Crystal record: Ba2Si3C (R32)

The starting structure is that of BaSi2 (P4_332), with 1/4 of the Si replaced by C in one ordered arrangement.

How was it computed?
We optimised the atoms and lattice with plane-wave PBE in VASP, keeping the symmetry.

Computing times, on virtual CPUs of a shared server
Method | k-points | One run
PBE (VASP) | 4×4×4 | not given
rSCAN (GPAW) | 4×4×4 | 4.7 min on 2 CPUs
One run is the wall time to compute the 12-atom cell from scratch, at fixed geometry with those k-points, plus any analysis of its bands, orbitals and charges, which differs between methods.

A machine-learned potential finds that this structure, once disturbed, distorts and gains at least 24 meV per atom. The formation energy's elemental references include diamond-cubic C.

What does the calculation predict?
Method | Formation energy (eV/atom) | Volume per atom (Å³)
PBE | 0.012 | 26.10

It has no band gap in PBE. The machine-learned potential PET-OMAD-S has no result, as it relaxes the parent to another structure.

Where are the atoms?
The crystal is trigonal (R32). Its primitive cell in fractional coordinates:
a, b, c = 6.884, 6.884, 6.884 Å; α, β, γ = 80.1°, 80.1°, 80.1°
C 0.7019 0.7019 0.7019
C 0.2981 0.2981 0.2981
Si 0.4625 0.7352 0.8849
Si 0.7352 0.8849 0.4625
Si 0.8849 0.4625 0.7352
Si 0.1151 0.2648 0.5375
Si 0.5375 0.1151 0.2648
Si 0.2648 0.5375 0.1151
Ba 0.5 0.2233 0.7767
Ba 0.2233 0.7767 0.5
Ba 0.7767 0.5 0.2233
Ba 0 0 0